Relaxed structures: Ba2SeTe

The crystal structure of Ba2SeTe was changed from R-3m to P4/mmm or R3m. The composition was held, and the atoms and the lattice relaxed within each structure's symmetry.

Ba2SeTe (R-3m), relaxed in MS0 (VASP):
{"group": "R-3m", "cell": {"a": 4.846, "c": 23.834}, "sites": [["Ba", "6c", 0, 0, 0.2451], ["Se", "3b", 0, 0, 0.5], ["Te", "3a", 0, 0, 0]]}

Ba2SeTe (R-3m), relaxed in r2SCAN0 (VASP):
{"group": "R-3m", "cell": {"a": 4.821, "c": 23.772}, "sites": [["Ba", "6c", 0, 0, 0.2451], ["Se", "3b", 0, 0, 0.5], ["Te", "3a", 0, 0, 0]]}

Ba2SeTe (R-3m), relaxed in PBEsol+D3 (SIESTA):
{"group": "R-3m", "cell": {"a": 4.732, "c": 23.293}, "sites": [["Ba", "6c", 0, 0, 0.2451], ["Se", "3b", 0, 0, 0.5], ["Te", "3a", 0, 0, 0]]}

Ba2SeTe (P4/mmm), relaxed in MS0 (VASP):
{"group": "P4/mmm", "cell": {"a": 4.863, "c": 6.882}, "sites": [["Ba", "1a", 0, 0, 0], ["Ba", "1d", 0.5, 0.5, 0.5], ["Se", "1c", 0.5, 0.5, 0], ["Te", "1b", 0, 0, 0.5]]}

Ba2SeTe (P4/mmm), relaxed in r2SCAN0 (VASP):
{"group": "P4/mmm", "cell": {"a": 4.845, "c": 6.855}, "sites": [["Ba", "1a", 0, 0, 0], ["Ba", "1d", 0.5, 0.5, 0.5], ["Se", "1c", 0.5, 0.5, 0], ["Te", "1b", 0, 0, 0.5]]}

Ba2SeTe (P4/mmm), relaxed in PBEsol+D3 (SIESTA):
{"group": "P4/mmm", "cell": {"a": 4.751, "c": 6.723}, "sites": [["Ba", "1a", 0, 0, 0], ["Ba", "1d", 0.5, 0.5, 0.5], ["Se", "1c", 0.5, 0.5, 0], ["Te", "1b", 0, 0, 0.5]]}

Ba2SeTe (R3m), relaxed in HSE06 (VASP):
{"group": "R3m", "cell": {"a": 4.704, "c": 24.946}, "sites": [["Ba", "3a", 0, 0, 0.8394], ["Ba", "3a", 0, 0, 0.9997], ["Se", "3a", 0, 0, 0.2518], ["Te", "3a", 0, 0, 0.42]]}

Ba2SeTe (R3m), relaxed in PBEsol (Quantum ESPRESSO):
{"group": "R3m", "cell": {"a": 4.649, "c": 24.693}, "sites": [["Ba", "3a", 0, 0, 0.0004], ["Ba", "3a", 0, 0, 0.1605], ["Se", "3a", 0, 0, 0.7481], ["Te", "3a", 0, 0, 0.58]]}

Ba2SeTe (R3m), relaxed in r2SCAN (VASP):
{"group": "R3m", "cell": {"a": 4.719, "c": 25.029}, "sites": [["Ba", "3a", 0, 0, 0.8396], ["Ba", "3a", 0, 0, 0.9996], ["Se", "3a", 0, 0, 0.2517], ["Te", "3a", 0, 0, 0.4201]]}

Ba2SeTe (R3m), relaxed in LDA (GPAW):
{"group": "R3m", "cell": {"a": 4.602, "c": 24.443}, "sites": [["Ba", "3a", 0, 0, 0.0005], ["Ba", "3a", 0, 0, 0.1604], ["Se", "3a", 0, 0, 0.7481], ["Te", "3a", 0, 0, 0.58]]}

Ba2SeTe (R3m), relaxed in MS0 (VASP):
{"group": "R3m", "cell": {"a": 4.728, "c": 25.048}, "sites": [["Ba", "3a", 0, 0, 0.8394], ["Ba", "3a", 0, 0, 0.9997], ["Se", "3a", 0, 0, 0.2518], ["Te", "3a", 0, 0, 0.42]]}

Ba2SeTe (R3m), relaxed in r2SCAN0 (VASP):
{"group": "R3m", "cell": {"a": 4.702, "c": 24.994}, "sites": [["Ba", "3a", 0, 0, 0.0004], ["Ba", "3a", 0, 0, 0.1604], ["Se", "3a", 0, 0, 0.7483], ["Te", "3a", 0, 0, 0.5799]]}

Ba2SeTe (R3m), relaxed in PBEsol+D3 (SIESTA):
{"group": "R3m", "cell": {"a": 4.605, "c": 24.641}, "sites": [["Ba", "3a", 0, 0, 0.8396], ["Ba", "3a", 0, 0, 0.9995], ["Se", "3a", 0, 0, 0.2519], ["Te", "3a", 0, 0, 0.42]]}
